Relaxed structures: SrZn2GaSi

In SrZn2GaSi, every Ga atom was replaced by Al, In or Sn. Each began in the structure of SrZn2GaSi, and the atoms and the lattice relaxed within its symmetry.

SrZn2InSi (I4mm), relaxed in PBEsol:
{"group": "I4mm", "cell": {"a": 4.306, "c": 11.195}, "sites": [["In", "2a", 0, 0, 0.6164], ["Si", "2a", 0, 0, 0.3798], ["Sr", "2a", 0, 0, 0.9903], ["Zn", "4b", 0, 0.5, 0.2606]]}

SrZn2SnSi (I4mm), unstable to distortion according to a learned potential, relaxed in PBEsol:
{"group": "I4mm", "cell": {"a": 4.461, "c": 10.644}, "sites": [["Si", "2a", 0, 0, 0.3726], ["Sn", "2a", 0, 0, 0.6182], ["Sr", "2a", 0, 0, 0.9954], ["Zn", "4b", 0, 0.5, 0.2607]]}

SrZn2SnSi (I4mm), held on the lattice of SrZn2GaSi, relaxed in r2SCAN:
{"group": "I4mm", "cell": {"a": 4.27, "c": 10.668}, "sites": [["Si", "2a", 0, 0, 0.3757], ["Sn", "2a", 0, 0, 0.6165], ["Sr", "2a", 0, 0, 0.9939], ["Zn", "4b", 0, 0.5, 0.2607]]}

SrZn2SnSi (I4mm), held on the lattice of SrZn2GaSi, relaxed in PBEsol:
{"group": "I4mm", "cell": {"a": 4.226, "c": 10.597}, "sites": [["Si", "2a", 0, 0, 0.3756], ["Sn", "2a", 0, 0, 0.6159], ["Sr", "2a", 0, 0, 0.9939], ["Zn", "4b", 0, 0.5, 0.2611]]}
